Relaxed structures: RuCoNiSi6

In RuCoNiSi6, every Si atom was replaced by Al or Ge. Each began in the structure of RuCoNiSi6, and the atoms and the lattice relaxed within its symmetry.

RuCoNiSi6 (P3m1), unstable to distortion according to a learned potential, relaxed in PBEsol (GPAW):
{"group": "P3m1", "cell": {"a": 3.818, "c": 9.588}, "sites": [["Co", "1a", 0, 0, 0.6757], ["Ni", "1b", "1/3", "2/3", 0.992], ["Ru", "1c", "2/3", "1/3", 0.3311], ["Si", "1a", 0, 0, 0.4384], ["Si", "1a", 0, 0, 0.9118], ["Si", "1b", "1/3", "2/3", 0.2363], ["Si", "1b", "1/3", "2/3", 0.7465], ["Si", "1c", "2/3", "1/3", 0.0761], ["Si", "1c", "2/3", "1/3", 0.5921]]}

RuCoNiAl6 (P3m1), held on the lattice of RuCoNiSi6, relaxed in PBEsol (GPAW):
{"group": "P3m1", "cell": {"a": 3.818, "c": 9.588}, "sites": [["Al", "1a", 0, 0, 0.4292], ["Al", "1a", 0, 0, 0.9127], ["Al", "1b", "1/3", "2/3", 0.2381], ["Al", "1b", "1/3", "2/3", 0.7511], ["Al", "1c", "2/3", "1/3", 0.0759], ["Al", "1c", "2/3", "1/3", 0.5934], ["Co", "1a", 0, 0, 0.6701], ["Ni", "1b", "1/3", "2/3", 0.9952], ["Ru", "1c", "2/3", "1/3", 0.3343]]}
